Computed properties of Nb4InGa (C2/m)

This crystal was derived from Ti4InGa (C2/m) by replacing Ti by Nb.

How was it computed?
The geometry is from PBEsol (our DFT code, 420 eV cutoff) under symmetry constraints. Values from the hybrid HSE06 (our DFT code) and the machine-learned potential MACE-MPA-0 follow a separate relaxation.

Computing times, on virtual CPUs of a shared AMD EPYC server
Method | k-points | One run
PBEsol (our DFT code) | 14×14×6 | 92 s on 1 CPU
r2SCAN (our DFT code) | 14×14×6 | 74 s on 1 CPU
MS-B86bl (VASP) | 14×14×6 | not given
HSE06 (our DFT code) | 11×11×5 | 56 s on 8 CPUs
RPA@r2SCAN (VASP) | n/a | not given
MACE-MPA-0 | n/a | under 1 s on 1 CPU
One run is the wall time to compute the 6-atom cell from scratch, at fixed geometry with those k-points, plus any analysis of its bands, orbitals and charges, which differs between methods. The RPA's time for a cell covers about twenty starts of its program, on the primitive cell and several k-meshes, which count as one run.

The cell's proportions changed by 22% as it relaxed. HSE06 tends to make a metal's bands too wide and its moments too large, so a GGA is often nearer to measurement. The density of states is a broadened average over interpolated bands, and can be 20% or more from the value at the Fermi level itself.

Where are the atoms?
The crystal is monoclinic (C2/m). Its primitive cell in JSON:
{"lattice_angstrom": [[4.767, -1.726, 0.0665], [4.767, 1.726, 0.0665], [-2.6022, 0.0, 6.435]], "species": ["Nb", "Nb", "Nb", "Nb", "Ga", "In"], "fractional": [[0.3311, 0.3311, 0.1757], [0.6689, 0.6689, 0.8243], [0.3292, 0.3292, 0.656], [0.6708, 0.6708, 0.344], [0.0, 0.0, 0.5], [0.0, 0.0, 0.0]]}

What is known of its stability?
At 0 K, PBEsol finds no imaginary vibration at the zone centre. The RPA's numerical error is about 5 meV per atom in a crystal with a clear gap and 15 in one without, or at times three times that, so it doesn't resolve smaller differences. In RPA@r2SCAN (VASP), at the PBEsol geometry and so with some strain energy, this crystal's formation energy from the elements is −0.124 eV/atom.

What does the calculation predict?
Formation energy (eV/atom): PBEsol gives −0.089, HSE06 gives −0.138, MACE-MPA-0 gives −0.086
Volume per atom (Å³): PBEsol gives 17.75, HSE06 gives 18.08, MACE-MPA-0 gives 18.33
Bulk modulus (GPa): PBEsol gives 162, MACE-MPA-0 gives 150
Density of states at E_F (states/eV per atom): PBEsol gives 0.96, HSE06 gives 0.55
Shear modulus (GPa): PBEsol gives 60, MACE-MPA-0 gives 54
Debye temperature from elasticity (K): PBEsol gives 337, MACE-MPA-0 gives 321

It has no band gap in PBEsol, and the states at the Fermi level are mainly Nb d. It has none in HSE06 either.